TiW4Si10 (I4/mmm)

The starting structure is a calculated one, made by putting other elements into a structure from the Materials Project or the Crystallography Open Database and relaxing it with the learned potential PET-OMat.

The geometry is from r2SCAN (our DFT code, 500 eV cutoff) under symmetry constraints. Values from PBEsol (VASP), rVV10+SOC (our DFT code) and the machine-learned potential PET-OMat-S follow a separate relaxation.

Computing times, on virtual CPUs of a shared AMD EPYC server
Method | k-points | One run
r2SCAN (our DFT code) | 10×10×10 | 68 s on 2 CPUs
r2SCAN (VASP) | 10×10×10 | not given
PBEsol (VASP) | 10×10×10 | not given
rVV10+SOC (our DFT code) | 10×10×10 | 58 s on 4 CPUs
MS-B86bl (VASP) | 10×10×10 | not given
r2SCAN+SOC (our DFT code) | 10×10×10 | 70 s on 8 CPUs
HSE06 (our DFT code) | 10×10×10 | 75 s on 16 CPUs
PET-OMat-S | n/a | under 1 s on 1 CPU
One run is the wall time to compute the 15-atom cell from scratch, at fixed geometry with those k-points, plus any analysis of its bands, orbitals and charges, which differs between methods.

The density of states is a broadened average over interpolated bands, and can be 20% or more from the value at the Fermi level itself.

data_TiW4Si10
_symmetry_space_group_name_H-M 'I4/mmm'
_symmetry_Int_Tables_number 139
_cell_length_a 3.204
_cell_length_b 3.204
_cell_length_c 39.477
_cell_angle_alpha 90
_cell_angle_beta 90
_cell_angle_gamma 90
loop_
_atom_site_label
_atom_site_fract_x
_atom_site_fract_y
_atom_site_fract_z
Si1 0 0 0.0675
Si2 0 0 0.1338
Si3 0 0 0.2668
Si4 0 0 0.3325
Si5 0 0 0.4654
Ti1 0 0 0
W1 0 0 0.2005
W2 0 0 0.3985

At 0 K, PET-OMat-S finds no imaginary vibration in a supercell of 60 atoms.

Method | Formation energy (eV/atom) | Bulk modulus (GPa) | Density of states within 0.4 eV of E_F (states/eV per atom)
r2SCAN | −0.330 | n/a | 0.18
PBEsol | −0.472 | n/a | 0.20
rVV10+SOC | −0.206 | n/a | 0.22
PET-OMat-S | −0.347 | 194 | n/a